Trigonal Bi3MnFeSb3O14 from first principles

Bi3MnFeSb3O14 was built from La3Mn2Sb3O14 (R-3m) by replacing 50% of the Mn by Fe in an ordered pattern, then replacing La by Bi.

How was it computed?
r2SCAN: meta-GGA DFT (VASP), gave the structure
PBEsol: plane-wave DFT (VASP), relaxed for itself
PET-OMat-S: machine-learned potential, relaxed for itself

Computing times, on virtual CPUs of a shared Intel Xeon server
Method | k-points | One run
r2SCAN (VASP) | 5×5×5 | not given
r2SCAN (GPAW) | 5×5×5 | 17 min on 8 CPUs
PBEsol (VASP) | 5×5×5 | not given
MS-PBEl (VASP) | 5×5×5 | not given
HSE06 (VASP) | 3×3×3 | not given
PET-OMat-S | n/a | under 1 s on 1 CPU
One run is the wall time to compute the 22-atom cell from scratch, at fixed geometry with those k-points, plus any analysis of its bands, orbitals and charges, which differs between methods.

r2SCAN often misses the gap of magnetic compounds like this one. The formation energy's elemental references include antiferromagnetic fcc Mn. Bulk Bi3MnFeSb3O14 was computed with parallel spins. At its relaxed geometry under PBEsol, one antiparallel start ends about 30 meV per magnetic atom lower, so the moment, gap and stability given are not the ground state's.

What does the calculation predict?
Method | Formation energy (eV/atom) | Spin moment per atom (μB) | Volume per atom (Å³) | Bulk modulus (GPa)
r2SCAN | −1.569 | 0.41 | 12.95 | n/a
PBEsol | −1.414 | 0.41 | 12.91 | n/a
PET-OMat-S | n/a | n/a | 13.40 | 144

It has no band gap in r2SCAN, and the states at the Fermi level are mainly Fe d. PBEsol+DMFT in the program w2dynamics has no result, as it moved more charge than its fixed density allows.

What is known of its stability?
At 0 K, PET-OMat-S finds it unstable, with imaginary vibration at the zone centre (down to 60i cm⁻¹).

Where are the atoms?
data_Bi3MnFeSb3O14
_symmetry_space_group_name_H-M 'R-3m'
_symmetry_Int_Tables_number 166
_cell_length_a 7.463
_cell_length_b 7.463
_cell_length_c 17.725
_cell_angle_alpha 90
_cell_angle_beta 90
_cell_angle_gamma 120
loop_
_atom_site_label
_atom_site_fract_x
_atom_site_fract_y
_atom_site_fract_z
O1 0 0 0.1102
O2 0.401 0.2005 0.0184
O3 0.0392 0.5196 0.1094
Fe1 0 0 0
Mn1 0 0 0.5
Sb1 0 0.5 0
Bi1 0 0.5 0.5